Crystal record: MnCuCdAl (P4mm)

The starting structure is that of Al2MnCu (P4/mmm), with half of the Al replaced by Cd in one ordered arrangement.

We optimised the atoms and lattice with plane-wave PBEsol in VASP, keeping the symmetry. For comparison we relaxed it with the machine-learned potential MACE-MPA-0.

Computing times, on virtual CPUs of a shared AMD EPYC server
Method | k-points | One run
PBEsol (VASP) | 13×13×5 | 2.9 min on 1 CPU
MACE-MPA-0 | n/a | under 1 s on 1 CPU
One run is the wall time to compute the 4-atom cell from scratch, at fixed geometry with those k-points, plus any analysis of its bands, orbitals and charges, which differs between methods.

The formation energy's elemental references include antiferromagnetic fcc Mn. The Fermi velocity is from interpolated bands, which at times puts it 10 to 20% too low. The density of states is a broadened average over interpolated bands, and can be 20% or more from the value at the Fermi level itself. Bulk MnCuCdAl was computed with parallel spins. At its relaxed geometry under PBEsol, the lower of two antiparallel starts ends within 15 meV per magnetic atom, so the true order is left open.

The crystal is tetragonal, P4mm (No. 99), with a = 2.833 Å, c = 7.105 Å. Its sites are Al 1a (0, 0, 0.247); Mn 1b (1/2, 1/2, 0.471); Cu 1b (1/2, 1/2, 0.027); Cd 1a (0, 0, 0.754).

Property | Method and value
Formation energy (eV/atom) | PBEsol gives −0.025, MACE-MPA-0 gives −0.050
Spin moment per atom (μB) | PBEsol gives 0.65
Volume per atom (Å³) | PBEsol gives 14.26, MACE-MPA-0 gives 14.97
Bulk modulus (GPa) | MACE-MPA-0 gives 99
Density of states at E_F (states/eV per atom) | PBEsol gives 0.41
Highest phonon at Γ (cm⁻¹) | PBEsol gives 311, MACE-MPA-0 gives 270
Mean Fermi velocity (10⁵ m/s) | PBEsol gives 4.7

It has no band gap in PBEsol, and the states at the Fermi level are mainly Mn d.

At 0 K, PBEsol finds no imaginary vibration at the zone centre.